Relaxed structures: SnSe

Films of SnSe were cut with (001) or (110) faces. Each has the bulk's composition, and bare surfaces. The in-plane lattice was held at the bulk's, and all atoms relaxed.

SnSe (Fm-3m), relaxed in MS1 (VASP):
{"group": "Fm-3m", "cell": {"a": 6.008}, "sites": [["Se", "4a", 0, 0, 0], ["Sn", "4b", 0, 0, 0.5]]}

The (001) surface of SnSe (Fm-3m), 14.9 Å film, relaxed in PBEsol (our DFT code):
10
Lattice="4.2041 0 0 0 4.2041 0 0 0 24.905" pbc="T T F"
Sn 2.102 2.076 6.621
Se 0 4.178 6.586
Se 2.102 2.076 9.419
Sn 0 4.178 9.402
Sn 2.102 2.076 12.453
Se 0 4.178 12.453
Se 2.102 2.076 15.486
Sn 0 4.178 15.503
Sn 2.102 2.076 18.284
Se 0 4.178 18.319

The (001) surface of SnSe (Fm-3m), 14.9 Å film, relaxed in r2SCAN (our DFT code):
10
Lattice="4.2532 0 0 0 4.2532 0 0 0 24.905" pbc="T T F"
Sn 2.127 2.1 6.538
Se 0 4.226 6.54
Se 2.127 2.1 9.339
Sn 0 4.226 9.343
Sn 2.127 2.1 12.453
Se 0 4.226 12.453
Se 2.127 2.1 15.566
Sn 0 4.226 15.562
Sn 2.127 2.1 18.367
Se 0 4.226 18.365

The (001) surface of SnSe (Fm-3m), 14.9 Å film, relaxed in MS1 (VASP):
10
Lattice="4.2485 0 0 0 4.2485 0 0 0 24.905" pbc="T T F"
Se 0 4.222 6.523
Sn 2.124 2.097 6.565
Se 2.124 2.097 9.371
Sn 0 4.222 9.353
Sn 2.124 2.097 12.453
Se 0 4.222 12.453
Se 2.124 2.097 15.534
Sn 0 4.222 15.552
Sn 2.124 2.097 18.34
Se 0 4.222 18.382

The (001) surface of SnSe (Fm-3m), 14.9 Å film, relaxed in LDA (CP2K):
10
Lattice="4.1695 0 0 0 4.1695 0 0 0 24.905" pbc="T T F"
Se 0 4.143 6.64
Sn 2.085 2.058 6.668
Se 2.085 2.058 9.448
Sn 0 4.143 9.43
Sn 2.085 2.058 12.453
Se 0 4.143 12.453
Se 2.085 2.058 15.457
Sn 0 4.143 15.475
Sn 2.085 2.058 18.237
Se 0 4.143 18.265

The (110) surface of SnSe (Fm-3m), 14.7 Å film, relaxed in PBEsol (our DFT code):
14
Lattice="5.9454 0 0 0 4.2041 0 0 0 25.6272" pbc="T T F"
Sn 2.954 2.102 6.627
Se 5.927 2.102 6.631
Se 2.954 0 8.492
Sn 5.927 0 8.492
Sn 2.954 2.102 10.762
Se 5.927 2.102 10.773
Se 2.954 0 12.814
Sn 5.927 0 12.814
Sn 2.954 2.102 14.865
Se 5.927 2.102 14.854
Se 2.954 0 17.135
Sn 5.927 0 17.135
Sn 2.954 2.102 19
Se 5.927 2.102 18.996

The (110) surface of SnSe (Fm-3m), 14.7 Å film, relaxed in MS1 (VASP):
14
Lattice="6.0083 0 0 0 4.2485 0 0 0 25.6272" pbc="T T F"
Sn 2.985 2.124 6.558
Se 5.989 2.124 6.555
Se 2.985 0 8.415
Sn 5.989 0 8.42
Sn 2.985 2.124 10.744
Se 5.989 2.124 10.756
Se 2.985 0 12.814
Sn 5.989 0 12.814
Sn 2.985 2.124 14.883
Se 5.989 2.124 14.871
Se 2.985 0 17.212
Sn 5.989 0 17.208
Sn 2.985 2.124 19.069
Se 5.989 2.124 19.072

The (110) surface of SnSe (Fm-3m), 14.7 Å film, relaxed in LDA (CP2K):
14
Lattice="5.8965 0 0 0 4.1695 0 0 0 25.6272" pbc="T T F"
Sn 2.93 2.085 6.675
Se 5.878 2.085 6.685
Se 2.93 0 8.531
Sn 5.878 0 8.527
Sn 2.93 2.085 10.78
Se 5.878 2.085 10.791
Se 2.93 0 12.814
Sn 5.878 0 12.814
Sn 2.93 2.085 14.848
Se 5.878 2.085 14.836
Se 2.93 0 17.096
Sn 5.878 0 17.1
Se 5.878 2.085 18.942
Sn 2.93 2.085 18.952
